Trigonal Ru3AsP from first principles

This crystal was built from Ru3P2 (P-3m1) by making a 2 + 2 superlattice of P and As (0001) planes.

Our DFT code relaxed the cell in r2SCAN, with our DFT code's soft PAW datasets, plane waves to 500 eV, Gaussian smearing of 0.1 eV. A copy was also relaxed with the hybrid HSE06 (our DFT code), the machine-learned potential PET-OMAD-S and LDA (our DFT code).

Computing times, on virtual CPUs of a shared AMD EPYC server
Method | k-points | One run
r2SCAN (our DFT code) | 9×9×3 | 48 s on 1 CPU
r2SCAN (GPAW) | 9×9×3 | not given
LDA (our DFT code) | 9×9×3 | 19 s on 1 CPU
HSE06 (our DFT code) | 9×9×3 | 39 s on 6 CPUs
PET-OMAD-S | n/a | under 1 s on 1 CPU
One run is the wall time to compute the 10-atom cell from scratch, at fixed geometry with those k-points, plus any analysis of its bands, orbitals and charges, which differs between methods.

The formation energy's elemental references include orthorhombic P. HSE06 tends to make a metal's bands too wide and its moments too large, so a GGA is often nearer to measurement. The density of states is a broadened average over interpolated bands, and can be 20% or more from the value at the Fermi level itself.

Trigonal, P-3m1 (No. 164), with a = 3.874 Å, c = 11.174 Å
As 2d (2/3, 1/3, 0.3845)
P 2d (1/3, 2/3, 0.1130)
Ru 1a (0, 0, 0), 1b (0, 0, 1/2), 2d (2/3, 1/3, 0.1613), 2d (1/3, 2/3, 0.3224)

Property | Method and value
Formation energy (eV/atom) | r2SCAN gives −0.328, HSE06 gives −0.465, PET-OMAD-S gives −0.270, LDA gives −0.297
Volume per atom (Å³) | r2SCAN gives 14.52, HSE06 gives 14.20, PET-OMAD-S gives 14.24, LDA gives 13.98
Bulk modulus (GPa) | PET-OMAD-S gives 212
Density of states within 0.4 eV of E_F (states/eV per atom) | r2SCAN gives 0.63, HSE06 gives 0.40, LDA gives 0.65

It has no band gap in r2SCAN, and the states at the Fermi level are mainly Ru d. It has none in HSE06 either.

At 0 K, PET-OMAD-S finds it unstable, with imaginary vibration in a supercell of 40 atoms (down to 26i cm⁻¹).